SnZrO3 (R3m)

SnZrO3 was modelled from PbZrS3 (R3m; itself made from BaHfS3 by substitution) by replacing Pb by Sn, then replacing S by O.

Our DFT code relaxed the cell in PBEsol, with our DFT code's soft PAW datasets, plane waves to 420 eV, Gaussian smearing of 0.1 eV. That geometry also served for the hybrid HSE06@PBE (GPAW). A copy was also relaxed with the machine-learned potential SevenNet-l3i5 and r2SCAN (our DFT code).

Computing times, on virtual CPUs of a shared Intel Xeon (Granite Rapids) server
Method | k-points | One run
PBEsol (our DFT code) | 6×6×6 | 14 s on 1 CPU
r2SCAN (our DFT code) | 6×6×6 | 14 s on 1 CPU
HSE06@PBE (GPAW) | 3×3×3 | not given
SevenNet-l3i5 | n/a | under 1 s on 1 CPU
One run is the wall time to compute the 5-atom cell from scratch, at fixed geometry with those k-points, plus any analysis of its bands, orbitals and charges, which differs between methods.

data_SnZrO3
_symmetry_space_group_name_H-M 'R3m'
_symmetry_Int_Tables_number 160
_cell_length_a 5.882
_cell_length_b 5.882
_cell_length_c 7.237
_cell_angle_alpha 90
_cell_angle_beta 90
_cell_angle_gamma 120
loop_
_atom_site_label
_atom_site_fract_x
_atom_site_fract_y
_atom_site_fract_z
O1 0.513 0.0259 0.0441
Zr1 0 0 0.4958
Sn1 0 0 0.9285

Zr has 6 O at 2.02 to 2.21 Å; Sn has 3 O at 2.22 Å.

At 0 K, SevenNet-l3i5 finds no imaginary vibration in a supercell of 40 atoms.

Property | Method and value
Band gap (eV) | PBEsol gives 2.68, HSE06@PBE gives 3.70, r2SCAN gives 3.20
Formation energy (eV/atom) | PBEsol gives −2.525, SevenNet-l3i5 gives −2.416
Volume per atom (Å³) | PBEsol gives 14.45, SevenNet-l3i5 gives 15.34, r2SCAN gives 14.69
Bulk modulus (GPa) | SevenNet-l3i5 gives 109
Harmonic-mean electron mass (m_e) | PBEsol gives 0.410
Harmonic-mean hole mass (m_e) | PBEsol gives 0.89

In PBEsol the gap is direct; the valence edge is mainly O p and Sn s.